Tetragonal ScMnRh2 from first principles

The starting structure is a calculated one from the Open Quantum Materials Database.

PBEsol: plane-wave DFT (VASP), gave the structure
PET-OMat-S: machine-learned potential, relaxed for itself
MVS: meta-GGA DFT (VASP), at the PBEsol geometry

Computing times, on virtual CPUs of a shared AMD EPYC server
Method | k-points | One run
PBEsol (VASP) | 9×9×12 | not given
r2SCAN+SOC (VASP) | 9×9×12 | not given
MVS (VASP) | 9×9×12 | not given
SCAN (GPAW) | 9×9×12 | 11 min on 8 CPUs
PET-OMat-S | n/a | under 1 s on 1 CPU
PBEsol+DMFT (w2dynamics) | 18×12×12 | not given
One run is the wall time to compute the 4-atom cell from scratch, at fixed geometry with those k-points, plus any analysis of its bands, orbitals and charges, which differs between methods. DMFT's k-points and times are for primitive cells, which can have fewer atoms, and one run covers its bands and all the iterations of its loop.

The formation energy's elemental references include antiferromagnetic fcc Mn. The anisotropy is the energy with the spins across an axis, as a mean over such directions, less that with them along it. Here that axis is the crystal's main axis of symmetry. It is the spin-orbit part alone, with no dipolar or shape energy, for a perfectly ordered crystal at 0 K, from the magnetic force theorem on a finer k-mesh than the one listed (in the first method, 15×15×21). In tests on 17 metals, PBEsol gave the measured sign for 16, but came within a factor of two for only 10. MVS is the meta-GGA “made very simple”, a forerunner of SCAN. Bulk ScMnRh2 was computed with parallel spins. At its relaxed geometry under PBEsol, one antiparallel start ends within 15 meV per magnetic atom, so the true order is left open.

The crystal is tetragonal (P4/mmm). Its primitive cell in extended XYZ format, in Å:
4
Lattice="4.3371 0 0 0 4.3371 0 0 0 3.1256" pbc="T T T"
Sc 0 0 0
Mn 2.169 2.169 0
Rh 0 2.169 1.563
Rh 2.169 0 1.563

Formation energy (eV/atom): PBEsol gives −0.562, PET-OMat-S gives −0.626
Spin moment per atom (μB): PBEsol gives 1.08, MVS gives 1.16
Volume per atom (Å³): PBEsol gives 14.70, PET-OMat-S gives 15.33
Magnetocrystalline anisotropy (positive for an easy axis), in meV/atom: PBEsol gives −0.071

It has no band gap in PBEsol, and the states at the Fermi level are mainly Rh d and Mn d. Dynamical mean-field theory (PBEsol+DMFT in w2dynamics; U = 6 eV and J = 0.76 eV on Mn d; U = 4.5 eV and J = 0.67 eV on Rh d) describes the paramagnet at 600 K. Such results depend on U and J. The paramagnet is a bad metal, in which d electrons of Mn scatter too strongly to form quasiparticles, so it has no mass enhancement. It has unscreened d moments of up to 3.9 μB.

At 0 K, PBEsol finds no imaginary vibration at the zone centre.